Crystal record: CoNiF4 (I4/mcm)

The starting structure is that of CdCuF4 (I4/mcm), with Cu replaced by Ni, and Cd replaced by Co.

VASP relaxed the atoms and the lattice in PBE+U, with PBE PAW potentials (F, Co, Ni_pv), a 520 eV cutoff, Gaussian smearing of 0.05 eV, U = 3.32 eV on Co d, U = 6.2 eV on Ni d and 5×5×2 k-points along the computed cell's own vectors. r2SCAN was run once at that geometry, with no U, from the same starting spins. The spins are collinear and spin–orbit coupling is left out, so no moment has an orbital part. An atom's moment is the part within a sphere round it, so the atoms' moments needn't add up to the cell's. In a test, such moments on V to Ni lay typically 0.2 to 0.4 μB from measured ordered moments. In a test, a search of spin orders like the one below ended with antiparallel spins for three in four known antiferromagnets, and with parallel ones for seven in eight ferromagnets.

Computing times, on virtual CPUs of a shared Intel Xeon server
Method | k-points | Work | Runs | Total CPU time
PBE+U (VASP) | 5×5×2 | 1 cell of 24 atoms, relaxed | 7 | 12 h
r2SCAN (VASP) | 5×5×2 | 1 cell of 24 atoms, fixed geometry | 1 | 5.8 h
A total includes any relaxation, mostly from another method's geometry, and further runs for band edges, spin states, other properties or references, whose cells and meshes can differ.

A machine-learned potential finds that the relaxed structure, once disturbed, distorts and gains about 69 meV per atom or more. The PBE+U formation energy is against the pure elements, each relaxed by the same method but with no U on Co or Ni. It includes the fitted corrections of Wang et al. (2021) that the Materials Project uses: −0.462 eV for each F, −1.638 eV for each Co and −2.541 eV for each Ni. In a test on known compounds, such values lay typically 0.05 eV per atom from measured enthalpies, and over 0.18 in one case of ten. It doesn't show whether the crystal is stable against other compounds.

The crystal is tetragonal (I4/mcm). Its 24-atom cell in extended XYZ format, in Å:
24
Lattice="0 5.0768 0 -5.0768 0 0 0 0 10.0838" pbc="T T T"
F -1.079 1.459 6.334
F -1.079 1.459 3.75
F -1.459 1.079 8.792
F -3.618 1.079 3.75
F -1.459 1.079 1.292
F -3.618 1.079 6.334
F -3.997 1.459 1.292
F -3.997 1.459 8.792
F -3.618 3.997 1.292
F -3.618 3.997 8.792
F -3.997 3.618 3.75
F -1.079 3.618 8.792
F -3.997 3.618 6.334
F -1.079 3.618 1.292
F -1.459 3.997 6.334
F -1.459 3.997 3.75
Co 0 0 2.521
Co 0 0 7.563
Co -2.538 2.538 7.563
Co -2.538 2.538 2.521
Ni 0 2.538 0
Ni -2.538 0 0
Ni -2.538 0 5.042
Ni 0 2.538 5.042

Spin moments in μB, in the same order of atoms:
PBE+U: −0.07 0.01 −0.01 0.01 0.07 −0.07 0.07 −0.01 0.07 −0.01 0.01 −0.01 −0.07 0.07 −0.07 0.01 2.81 −2.81 −2.81 2.81 1.85 1.85 −1.85 −1.85
r2SCAN: −0.09 0.00 0.00 0.00 0.09 −0.09 0.09 0.00 0.09 0.00 0.00 0.00 −0.09 0.09 −0.09 0.00 2.78 −2.78 −2.78 2.78 1.77 1.77 −1.77 −1.77

Property | Method and value
Net spin moment of the 24-atom cell | PBE+U gives 0.00 μB, r2SCAN gives 0.00 μB
Formation energy | PBE+U gives −2.223 eV/atom
Volume | PBE+U gives 10.83 Å³ per atom

In PBE+U the state given has antiparallel spins that cancel, and a gap at the computed k-points. Its spins started with sizes of 4 μB on Co and 3 μB on Ni. The cell was doubled to hold this order. The crystal was first relaxed from a start with parallel spins, and two other patterns of signs were then tried at that geometry. The lower lay 206 meV per atom of Co or Ni below the first state, so it was relaxed in its turn and is the one given. The first had parallel spins, with a net moment of 20.00 μB for this cell. An order that wasn't tried may lie lower. The relaxation kept the symmetry of the atoms and their starting spins. Any distortions of under 0.02 Å were then averaged out.